Relaxed structures: ZrSSe

In ZrSSe, one Se atom in 8 was replaced by P, Cl or Te. All runs used one cell of 24 atoms, in which the atoms and the lattice relaxed.

ZrSSe (Imma), relaxed in PBE (GPAW):
{"group": "Imma", "cell": {"a": 7.465, "b": 7.669, "c": 10.578}, "sites": [["S", "8h", 0, 0.0186, 0.2574], ["Se", "8i", 0.2447, 0.25, 0.9945], ["Zr", "4b", 0, 0, 0.5], ["Zr", "4c", 0.25, 0.25, 0.25]]}

P substituting for Se in ZrSSe (Imma), 1 in 8, relaxed in r2SCAN (VASP):
24
Lattice="-7.3837 0 0.0183 0 -7.6299 0 -0.0261 0 10.642" pbc="T T T"
Se -5.59 -5.722 0.047
Se -1.794 -5.722 0.052
S -3.698 -3.693 2.576
S -3.698 -0.122 2.576
Zr -5.542 -1.907 2.668
Zr -1.84 -1.907 2.674
S -7.387 -3.686 2.762
S -7.387 -0.129 2.762
Zr -7.351 -7.589 5.344
Se -1.931 -5.722 5.278
Zr -7.351 -3.855 5.344
P -5.575 -5.722 5.351
Se -5.462 -1.907 5.375
Se -1.886 -1.907 5.371
S -0.031 -7.513 7.892
Zr -5.574 -5.722 7.941
S -0.031 -3.932 7.892
Zr -1.875 -5.722 8.006
S -3.704 -7.51 8.082
S -3.704 -3.935 8.082
Zr -3.73 -3.815 10.648
Se -5.626 -1.907 10.606
Se -1.83 -1.907 10.607
Zr -3.73 0 10.648

P substituting for Se in ZrSSe (Imma), 1 in 8, relaxed in PBE (GPAW):
24
Lattice="-7.3804 0 0.0206 0 -7.6127 0 -0.0294 0 10.6464" pbc="T T T"
Se -5.601 -5.709 0.049
Se -1.781 -5.709 0.057
S -3.698 -3.691 2.578
S -3.698 -0.115 2.578
Zr -5.541 -1.903 2.67
Zr -1.842 -1.903 2.68
S -7.385 -3.683 2.766
S -7.385 -0.123 2.766
Zr -7.345 -7.568 5.349
Se -1.947 -5.709 5.277
Zr -7.345 -3.85 5.349
P -5.562 -5.709 5.352
Se -5.448 -1.903 5.382
Se -1.897 -1.903 5.38
S -0.036 -7.501 7.895
Zr -5.573 -5.709 7.945
S -0.036 -3.917 7.895
Zr -1.877 -5.709 8.006
S -3.707 -7.498 8.086
S -3.707 -3.921 8.086
Se -5.638 -1.903 10.607
Se -1.821 -1.903 10.609
Zr -3.73 -3.806 10.654
Zr -3.73 0 10.654

Cl substituting for Se in ZrSSe (Imma), 1 in 8, relaxed in r2SCAN (VASP):
24
Lattice="-7.4187 0 -0.0233 0 -7.658 0 0.0331 0 10.5748" pbc="T T T"
Se -1.801 -5.743 0.031
Se -5.606 -5.743 0.067
S -3.67 -3.695 2.545
S -3.67 -0.134 2.545
Zr -5.527 -1.914 2.619
Zr -1.826 -1.914 2.568
S -7.382 -3.708 2.719
S -7.382 -0.121 2.719
Se -1.875 -5.743 5.212
Cl -5.611 -5.743 5.282
Zr -0.05 -3.764 5.273
Se -5.532 -1.914 5.341
Se -1.916 -1.914 5.323
Zr -0.05 -0.065 5.273
S -7.379 -7.516 7.798
S -7.379 -3.971 7.798
Zr -1.827 -5.743 7.913
S -3.704 -7.514 7.989
S -3.704 -3.973 7.989
Zr -5.534 -5.743 8.054
Se -5.556 -1.914 10.515
Se -1.744 -1.914 10.475
Zr -3.643 -3.816 10.56
Zr -3.643 -0.013 10.56

Cl substituting for Se in ZrSSe (Imma), 1 in 8, relaxed in PBE (GPAW):
24
Lattice="-7.4113 0 -0.0278 0 -7.6609 0 0.0395 0 10.5768" pbc="T T T"
Se -1.787 -5.746 0.036
Se -5.609 -5.746 0.073
S -3.666 -3.699 2.543
S -3.666 -0.131 2.543
Zr -5.521 -1.915 2.614
Zr -1.824 -1.915 2.564
S -7.376 -3.712 2.712
S -7.376 -0.119 2.712
Se -1.879 -5.746 5.207
Cl -5.602 -5.746 5.28
Zr -0.048 -3.764 5.271
Se -5.515 -1.915 5.342
Se -1.924 -1.915 5.327
Zr -0.048 -0.066 5.271
S -7.366 -7.522 7.795
S -7.366 -3.969 7.795
Zr -1.815 -5.746 7.914
S -3.695 -7.52 7.991
S -3.695 -3.972 7.991
Zr -5.521 -5.746 8.057
Se -5.552 -1.915 10.508
Se -1.723 -1.915 10.469
Zr -3.63 -3.817 10.56
Zr -3.63 -0.014 10.56

Te substituting for Se in ZrSSe (Imma), 1 in 8, relaxed in r2SCAN (VASP):
24
Lattice="-7.4959 0 -0.0256 0 -7.7346 0 0.0366 0 10.5986" pbc="T T T"
Zr -3.747 -3.864 -0.005
Zr -3.747 -0.003 -0.005
Se -5.638 -5.801 0.063
Se -1.854 -5.801 0.06
S -3.756 -3.698 2.55
S -3.756 -0.169 2.55
Zr -5.637 -1.934 2.621
Zr -1.873 -1.934 2.636
S -0.015 -3.7 2.728
S -0.015 -0.167 2.728
Te -5.394 -5.801 5.073
Se -1.852 -5.801 5.263
Zr -0.026 -3.834 5.311
Se -5.605 -1.934 5.323
Se -1.925 -1.934 5.341
Zr -0.026 -0.033 5.311
S -7.459 -7.571 7.843
S -7.459 -4.031 7.843
S -3.708 -7.572 8.033
Zr -5.593 -5.801 7.977
Zr -1.841 -5.801 7.97
S -3.708 -4.03 8.033
Se -5.603 -1.934 10.522
Se -1.817 -1.934 10.534

Te substituting for Se in ZrSSe (Imma), 1 in 8, relaxed in PBE (GPAW):
24
Lattice="-7.4716 0 -0.0264 0 -7.7441 0 0.0377 0 10.5785" pbc="T T T"
Zr -3.735 -3.87 -0.007
Zr -3.735 -0.002 -0.007
Se -5.629 -5.808 0.075
Se -1.839 -5.808 0.071
S -3.744 -3.704 2.552
Zr -5.619 -1.936 2.61
Zr -1.87 -1.936 2.627
S -3.744 -0.168 2.552
S -0.014 -3.708 2.721
S -0.014 -0.164 2.721
Te -5.363 -5.808 5.053
Se -1.859 -5.808 5.24
Zr -0.025 -3.833 5.3
Se -5.575 -1.936 5.323
Se -1.929 -1.936 5.345
Zr -0.025 -0.039 5.3
S -7.432 -7.58 7.831
S -7.432 -4.036 7.831
S -3.694 -7.583 8.011
Zr -5.575 -5.808 7.963
Zr -1.834 -5.808 7.955
S -3.694 -4.033 8.011
Se -5.593 -1.936 10.488
Se -1.798 -1.936 10.505
